Relaxed structures from a DFT study of Hf on Zr's site in ZrO2 (Pca21)

They can include metastable forms and reference structures, such as a clean host or a free molecule. Learned potentials proposed many of the starting structures, and made any amorphous part.

A periodic cell (HfO64Zr31, charge +1, net moment 1 μB), relaxed in HSE06:
96
Lattice="10.5722 0 0 5.2861 -10.1442 0 5.2861 0 -10.1948" pbc="T T T"
Zr 16.033 -8.967 -10.179
Zr 13.378 -6.267 -10.182
Zr 10.74 -3.893 -10.187
Zr 15.997 -3.864 -10.178
Zr 13.383 -1.187 -10.185
Hf 10.807 -9.101 -10.15
Zr 18.595 -6.19 -10.145
O 14.676 -9.975 -8.918
O 19.954 -9.992 -8.901
O 12.013 -5.25 -8.916
O 17.283 -5.219 -8.896
O 9.368 -4.908 -8.924
O 14.651 -4.911 -8.916
O 6.744 -0.19 -8.914
O 12.027 -0.164 -8.913
O 11.283 -7.949 -8.409
O 16.585 -7.921 -8.402
O 8.638 -7.259 -8.377
O 13.933 -7.283 -8.382
O 5.997 -2.864 -8.37
O 11.288 -2.87 -8.391
O 8.657 -2.203 -8.38
O 13.932 -2.215 -8.394
Zr 13.058 -8.951 -7.627
Zr 18.345 -8.945 -7.636
Zr 10.407 -6.274 -7.638
Zr 15.687 -6.259 -7.627
Zr 7.768 -3.863 -7.621
Zr 13.044 -3.886 -7.641
Zr 5.112 -1.203 -7.611
Zr 10.422 -1.188 -7.632
O 9.123 -9.97 -6.356
O 14.419 -9.966 -6.367
O 6.487 -5.237 -6.362
O 11.771 -5.247 -6.362
O 9.132 -4.896 -6.367
O 14.409 -4.898 -6.369
O 6.486 -0.166 -6.366
O 11.772 -0.163 -6.363
O 7.202 -7.93 -5.843
O 12.491 -7.933 -5.84
O 9.851 -7.277 -5.836
O 15.133 -7.266 -5.826
O 7.205 -2.856 -5.835
O 12.489 -2.862 -5.84
O 4.555 -2.198 -5.827
O 9.85 -2.2 -5.83
Zr 10.731 -8.958 -5.087
Zr 16.023 -8.948 -5.092
Zr 8.099 -6.259 -5.099
Zr 13.363 -6.251 -5.096
Zr 5.449 -3.869 -5.106
Zr 10.734 -3.885 -5.09
Zr 8.095 -1.177 -5.094
Zr 13.366 -1.185 -5.084
O 9.366 -9.969 -3.813
O 14.649 -9.967 -3.818
O 6.718 -5.24 -3.823
O 12.013 -5.243 -3.806
O 9.364 -4.896 -3.815
O 14.65 -4.879 -3.839
O 6.722 -0.172 -3.821
O 12.007 -0.16 -3.813
O 6.015 -7.926 -3.296
O 11.307 -7.936 -3.282
O 8.651 -7.278 -3.287
O 13.961 -7.269 -3.273
O 6.005 -2.87 -3.287
O 11.295 -2.866 -3.283
O 3.359 -2.2 -3.275
O 8.649 -2.199 -3.281
Zr 13.063 -8.957 -2.56
Zr 5.143 -6.213 -2.635
Zr 10.413 -1.187 -2.56
Zr 7.771 -8.955 -2.544
Zr 10.403 -6.258 -2.543
Zr 7.767 -3.872 -2.541
Zr 13.048 -3.88 -2.532
Zr 5.127 -1.184 -2.548
O 9.147 -9.968 -1.266
O 14.469 -9.932 -1.255
O 6.455 -5.281 -1.265
O 3.839 -4.951 -1.278
O 9.111 -4.907 -1.264
O 1.247 -0.228 -1.27
O 6.515 -0.158 -1.271
O 11.745 -5.235 -1.249
O 7.154 -7.944 -0.731
O 12.588 -7.911 -0.742
O 4.554 -7.35 -0.747
O 9.857 -7.294 -0.738
O 1.937 -2.895 -0.712
O 7.216 -2.877 -0.735
O 4.578 -2.216 -0.749
O 9.856 -2.186 -0.743
Zr 2.845 -1.215 -0.002

A periodic cell (HfO64Zr31, charge +2), relaxed in DD-RSH-CAM:
96
Lattice="10.5722 0 0 5.2861 -10.1442 0 5.2861 0 -10.1948" pbc="T T T"
Zr 16.014 -8.944 -10.169
Zr 10.724 -3.893 -10.164
Zr 16 -3.819 -10.164
Zr 8.121 -1.213 -10.184
Zr 13.341 -1.201 -10.151
Zr 18.492 -6.184 -10.09
Zr 13.436 -6.124 -10.134
Hf 10.718 -9.207 -10.012
O 14.694 -9.989 -8.91
O 11.999 -5.239 -8.899
O 17.276 -5.184 -8.863
O 9.354 -4.925 -8.903
O 14.658 -4.915 -8.901
O 6.762 -0.185 -8.903
O 12.032 -0.13 -8.899
O 19.943 -10.08 -8.826
O 8.743 -7.386 -8.585
O 16.624 -7.855 -8.472
O 11.307 -7.98 -8.377
O 13.942 -7.302 -8.436
O 6.005 -2.848 -8.373
O 11.289 -2.846 -8.422
O 13.926 -2.266 -8.391
O 8.661 -2.221 -8.409
Zr 18.341 -8.955 -7.621
Zr 13.058 -8.933 -7.598
Zr 10.4 -6.289 -7.636
Zr 15.676 -6.273 -7.593
Zr 13.014 -3.879 -7.593
Zr 7.775 -3.846 -7.587
Zr 10.401 -1.2 -7.613
Zr 5.107 -1.256 -7.536
O 9.086 -4.945 -6.353
O 14.364 -4.933 -6.352
O 11.734 -0.152 -6.36
O 9.078 -10.005 -6.322
O 14.383 -9.997 -6.345
O 6.444 -5.218 -6.346
O 11.716 -5.243 -6.338
O 6.451 -0.15 -6.344
O 17.74 -7.892 -5.941
O 9.798 -7.333 -5.915
O 15.093 -7.31 -5.871
O 12.445 -2.852 -5.852
O 7.166 -2.82 -5.855
O 9.81 -2.246 -5.855
O 12.474 -7.915 -5.842
O 4.509 -2.242 -5.826
Zr 10.724 -8.949 -5.08
Zr 16.006 -8.949 -5.092
Zr 8.081 -6.291 -5.09
Zr 13.357 -6.267 -5.051
Zr 5.442 -3.876 -5.084
Zr 10.711 -3.885 -5.059
Zr 8.081 -1.179 -5.06
Zr 13.344 -1.215 -5.07
O 9.366 -9.984 -3.795
O 14.679 -9.979 -3.786
O 6.737 -5.217 -3.82
O 12.037 -5.225 -3.777
O 9.378 -4.929 -3.798
O 14.671 -4.88 -3.816
O 12.019 -0.163 -3.816
O 6.731 -0.149 -3.802
O 6.111 -7.885 -3.425
O 11.328 -7.891 -3.326
O 8.686 -7.328 -3.344
O 14.032 -7.305 -3.272
O 6.026 -2.834 -3.315
O 11.315 -2.85 -3.279
O 3.362 -2.223 -3.284
O 8.676 -2.2 -3.288
Zr 5.225 -6.204 -2.663
Zr 7.792 -9.006 -2.621
Zr 13.053 -8.94 -2.537
Zr 10.397 -6.267 -2.531
Zr 13.063 -3.894 -2.503
Zr 7.767 -3.844 -2.528
Zr 5.128 -1.195 -2.53
Zr 10.413 -1.19 -2.525
O 9.091 -9.969 -1.252
O 3.834 -5.151 -1.251
O 6.499 -5.156 -1.291
O 1.215 -0.152 -1.25
O 6.454 -0.132 -1.252
O 14.411 -9.915 -1.186
O 11.701 -5.215 -1.226
O 9.132 -4.847 -1.244
O 5.505 -7.455 -0.879
O 12.525 -7.864 -0.797
O 6.921 -7.752 -0.813
O 9.714 -7.326 -0.788
O 7.191 -2.825 -0.756
O 4.533 -2.27 -0.789
O 1.925 -2.884 -0.726
O 9.852 -2.157 -0.728

A periodic cell (HfO64Zr31), relaxed in DD-RSH-CAM:
96
Lattice="10.5722 0 0 5.2861 -10.1442 0 5.2861 0 -10.1948" pbc="T T T"
Hf 10.741 -8.954 -10.17
Zr 16.021 -8.951 -10.172
Zr 13.375 -6.269 -10.171
Zr 18.667 -6.27 -10.173
Zr 10.735 -3.88 -10.171
Zr 16.02 -3.878 -10.171
Zr 8.093 -1.198 -10.173
Zr 13.379 -1.194 -10.171
O 14.685 -9.995 -8.905
O 19.972 -9.99 -8.907
O 12.044 -5.222 -8.905
O 17.328 -5.223 -8.906
O 9.4 -4.922 -8.903
O 14.686 -4.922 -8.905
O 12.042 -0.151 -8.906
O 6.755 -0.148 -8.91
O 11.305 -7.915 -8.41
O 16.593 -7.916 -8.405
O 8.66 -7.296 -8.399
O 13.951 -7.3 -8.405
O 6.022 -2.842 -8.406
O 11.308 -2.845 -8.405
O 8.665 -2.228 -8.406
O 13.951 -2.226 -8.405
Zr 18.341 -8.951 -7.623
Zr 13.054 -8.948 -7.622
Zr 10.414 -6.269 -7.623
Zr 15.698 -6.265 -7.622
Zr 7.768 -3.878 -7.623
Zr 13.055 -3.878 -7.622
Zr 5.125 -1.194 -7.624
Zr 10.413 -1.194 -7.622
O 9.103 -9.994 -6.357
O 14.389 -9.993 -6.357
O 6.461 -5.224 -6.356
O 11.746 -5.222 -6.357
O 9.103 -4.921 -6.355
O 14.39 -4.921 -6.355
O 6.461 -0.151 -6.359
O 11.746 -0.15 -6.357
O 7.194 -7.917 -5.856
O 12.48 -7.914 -5.86
O 9.838 -7.3 -5.856
O 15.125 -7.3 -5.856
O 7.195 -2.845 -5.855
O 12.481 -2.845 -5.857
O 4.553 -2.228 -5.857
O 9.839 -2.228 -5.856
Zr 16.02 -8.951 -5.073
Zr 10.735 -8.95 -5.075
Zr 8.092 -6.268 -5.073
Zr 13.377 -6.266 -5.075
Zr 5.447 -3.878 -5.074
Zr 10.735 -3.879 -5.074
Zr 8.092 -1.196 -5.074
Zr 13.378 -1.197 -5.075
O 9.401 -9.995 -3.809
O 14.686 -9.996 -3.807
O 6.756 -5.223 -3.808
O 12.043 -5.224 -3.808
O 9.4 -4.923 -3.807
O 14.687 -4.924 -3.807
O 6.757 -0.15 -3.809
O 12.044 -0.152 -3.809
O 6.022 -7.917 -3.307
O 11.309 -7.917 -3.309
O 8.665 -7.302 -3.307
O 13.952 -7.302 -3.31
O 6.023 -2.845 -3.308
O 11.309 -2.845 -3.309
O 3.381 -2.23 -3.309
O 8.665 -2.23 -3.308
Zr 7.768 -8.952 -2.526
Zr 13.057 -8.949 -2.525
Zr 5.124 -6.269 -2.52
Zr 10.412 -6.268 -2.526
Zr 7.769 -3.879 -2.524
Zr 13.055 -3.879 -2.526
Zr 5.126 -1.196 -2.526
Zr 10.416 -1.196 -2.527
O 9.106 -9.995 -1.26
O 14.395 -9.991 -1.257
O 6.461 -5.226 -1.258
O 11.745 -5.223 -1.259
O 3.817 -4.922 -1.259
O 9.104 -4.923 -1.258
O 1.175 -0.154 -1.262
O 6.464 -0.153 -1.26
O 7.192 -7.921 -0.757
O 12.478 -7.917 -0.759
O 4.547 -7.303 -0.757
O 9.835 -7.302 -0.759
O 1.909 -2.846 -0.76
O 7.195 -2.845 -0.757
O 4.553 -2.229 -0.759
O 9.838 -2.227 -0.76

A periodic cell (HfO64Zr31, charge +1, net moment 1 μB), relaxed in DD-RSH-CAM:
96
Lattice="10.5722 0 0 5.2861 -10.1442 0 5.2861 0 -10.1948" pbc="T T T"
Zr 16.03 -8.96 -10.165
Zr 13.379 -6.278 -10.167
Zr 10.736 -3.884 -10.17
Zr 15.996 -3.861 -10.161
Zr 8.127 -1.217 -10.185
Zr 13.384 -1.191 -10.173
Hf 10.815 -9.099 -10.128
Zr 18.584 -6.198 -10.132
O 14.706 -9.998 -8.909
O 19.985 -10.012 -8.894
O 12.033 -5.234 -8.911
O 17.307 -5.201 -8.887
O 9.394 -4.931 -8.921
O 14.676 -4.93 -8.908
O 6.766 -0.158 -8.913
O 12.059 -0.144 -8.904
O 11.298 -7.925 -8.431
O 16.604 -7.898 -8.428
O 8.656 -7.285 -8.403
O 13.949 -7.307 -8.404
O 6.011 -2.842 -8.392
O 11.304 -2.848 -8.413
O 8.671 -2.227 -8.405
O 13.948 -2.241 -8.421
Zr 13.062 -8.945 -7.611
Zr 18.346 -8.937 -7.617
Zr 10.405 -6.279 -7.622
Zr 15.69 -6.266 -7.615
Zr 7.77 -3.859 -7.608
Zr 13.045 -3.882 -7.63
Zr 5.115 -1.21 -7.597
Zr 10.422 -1.196 -7.616
O 14.39 -9.986 -6.357
O 6.458 -5.216 -6.354
O 11.745 -5.229 -6.353
O 9.105 -4.915 -6.36
O 14.382 -4.919 -6.366
O 6.457 -0.145 -6.36
O 11.744 -0.145 -6.354
O 9.096 -9.991 -6.347
O 7.186 -7.906 -5.865
O 12.477 -7.913 -5.86
O 9.83 -7.303 -5.859
O 7.183 -2.831 -5.862
O 12.471 -2.839 -5.865
O 4.536 -2.223 -5.851
O 9.83 -2.225 -5.852
O 15.114 -7.29 -5.849
Zr 10.727 -8.953 -5.07
Zr 16.021 -8.94 -5.079
Zr 8.094 -6.264 -5.084
Zr 13.361 -6.256 -5.082
Zr 5.449 -3.865 -5.089
Zr 10.731 -3.878 -5.078
Zr 8.089 -1.184 -5.078
Zr 13.36 -1.191 -5.067
O 9.392 -9.989 -3.806
O 14.674 -9.986 -3.808
O 6.737 -5.228 -3.807
O 12.038 -5.223 -3.796
O 9.39 -4.914 -3.809
O 14.674 -4.896 -3.835
O 6.745 -0.156 -3.813
O 12.029 -0.138 -3.803
O 6.032 -7.904 -3.317
O 11.322 -7.91 -3.306
O 8.668 -7.301 -3.311
O 13.978 -7.291 -3.287
O 6.019 -2.847 -3.309
O 11.312 -2.841 -3.308
O 3.374 -2.219 -3.296
O 8.665 -2.22 -3.303
Zr 5.149 -6.209 -2.633
Zr 13.059 -8.953 -2.547
Zr 7.78 -8.95 -2.528
Zr 10.402 -6.262 -2.528
Zr 7.77 -3.866 -2.527
Zr 13.05 -3.871 -2.514
Zr 5.132 -1.186 -2.535
Zr 10.416 -1.195 -2.545
O 9.129 -9.989 -1.259
O 6.427 -5.263 -1.254
O 3.811 -4.971 -1.275
O 9.082 -4.926 -1.258
O 1.223 -0.21 -1.259
O 6.496 -0.142 -1.26
O 14.457 -9.934 -1.241
O 11.719 -5.219 -1.241
O 12.566 -7.893 -0.768
O 4.562 -7.357 -0.754
O 9.843 -7.315 -0.763
O 7.201 -2.854 -0.76
O 4.557 -2.238 -0.772
O 9.841 -2.208 -0.767
O 7.152 -7.935 -0.748
O 1.921 -2.874 -0.733
